Crystal record: NiCu7 (I4/mmm)

The starting structure is that of Cu (Fm-3m), with 1/8 of the Cu replaced by Ni in one ordered arrangement.

How was it computed?
Structure relaxed by r2SCAN in our DFT code. Also run on that structure: RPA@r2SCAN (VASP). Relaxed separately: the hybrid HSE06 (our DFT code) and PBEsol (our DFT code).

Computing times, on virtual CPUs of a shared AMD EPYC server
Method | k-points | One run
r2SCAN (our DFT code) | 10×10×10 | 78 s on 1 CPU
r2SCAN (VASP) | 10×10×10 | not given
PBEsol (our DFT code) | 10×10×10 | 39 s on 1 CPU
LAK (VASP) | 10×10×10 | not given
HSE06 (our DFT code) | 8×8×8 | 39 s on 8 CPUs
RPA@r2SCAN (VASP) | n/a | not given
One run is the wall time to compute the 8-atom cell from scratch, at fixed geometry with those k-points, plus any analysis of its bands, orbitals and charges, which differs between methods. The RPA's time for a cell covers about twenty starts of its program, on the primitive cell and several k-meshes, which count as one run.

The properties listed below are for a state with no moment on Ni. The RPA's numerical error is about 5 meV per atom in a crystal with a clear gap and 15 in one without, or at times three times that, so it doesn't resolve smaller differences. Its formation energies count from magnetic elements whose own energies can be 0.1 to 0.2 eV per atom off. HSE06 tends to make a metal's bands too wide and its moments too large, so a GGA is often nearer to measurement. The density of states is a broadened average over interpolated bands, and can be 20% or more from the value at the Fermi level itself.

What does the calculation predict?
Property | r2SCAN | HSE06 | PBEsol | RPA@r2SCAN
Formation energy (eV/atom) | 0.012 | 0.030 | 0.003 | −0.012
Volume per atom (Å³) | 11.28 | 11.73 | 11.16 | n/a
Bulk modulus (GPa) | 171 | n/a | 176 | n/a
Density of states at E_F (states/eV per atom) | 0.37 | 0.24 | 0.39 | n/a
Shear modulus (GPa) | 62 | n/a | 65 | n/a
Debye temperature from elasticity (K) | 386 | n/a | 393 | n/a
Highest phonon at Γ (cm⁻¹) | n/a | n/a | 269 | n/a

It has no band gap in r2SCAN. It has none in HSE06 either. The tight-binding model GFN1-xTB disagrees on the shear modulus, giving 19 GPa.

What is known of its stability?
At 0 K, PBEsol finds no imaginary vibration at the zone centre.

Where are the atoms?
Tetragonal, I4/mmm (No. 139), with a = 3.572 Å, c = 14.141 Å
Ni 2b (0, 0, 1/2)
Cu 4e (0, 0, 0.2501), 8g (0, 1/2, 0.1237), 2a (0, 0, 0)